Relaxed structures: LuYOsMg

A uniaxial stress strained LuYOsMg along [110]. Positive strain is tensile. The atoms and the rest of the lattice relaxed, so that the only stress is the imposed one.

LuYOsMg (F-43m), -0.8% uniaxial strain along [110], relaxed in PBEsol (VASP):
{"group": "Imm2", "cell": {"a": 4.849, "b": 4.901, "c": 6.936}, "sites": [["Lu", "2b", 0, 0.5, 0.7487], ["Mg", "2a", 0, 0, 0.4998], ["Os", "2a", 0, 0, 0.0003], ["Y", "2b", 0, 0.5, 0.2511]]}

LuYOsMg (F-43m), +0.8% uniaxial strain along [110], relaxed in PBEsol (VASP):
{"group": "Imm2", "cell": {"a": 4.875, "b": 4.928, "c": 6.893}, "sites": [["Lu", "2b", 0, 0.5, 0.7488], ["Mg", "2a", 0, 0, 0.4998], ["Os", "2a", 0, 0, 0.0003], ["Y", "2b", 0, 0.5, 0.2511]]}

LuYOsMg (F-43m), +1.6% uniaxial strain along [110], relaxed in PBEsol (VASP):
{"group": "Imm2", "cell": {"a": 4.862, "b": 4.967, "c": 6.876}, "sites": [["Lu", "2b", 0, 0.5, 0.2524], ["Mg", "2a", 0, 0, 0.5004], ["Os", "2a", 0, 0, 0.9994], ["Y", "2b", 0, 0.5, 0.7478]]}

LuYOsMg (F-43m), +1.6% uniaxial strain along [110], other dimensions held, relaxed in PBEsol (VASP):
{"group": "Imm2", "cell": {"a": 4.888, "b": 4.967, "c": 6.913}, "sites": [["Lu", "2b", 0, 0.5, 0.2519], ["Mg", "2a", 0, 0, 0.5003], ["Os", "2a", 0, 0, 0.9995], ["Y", "2b", 0, 0.5, 0.7483]]}
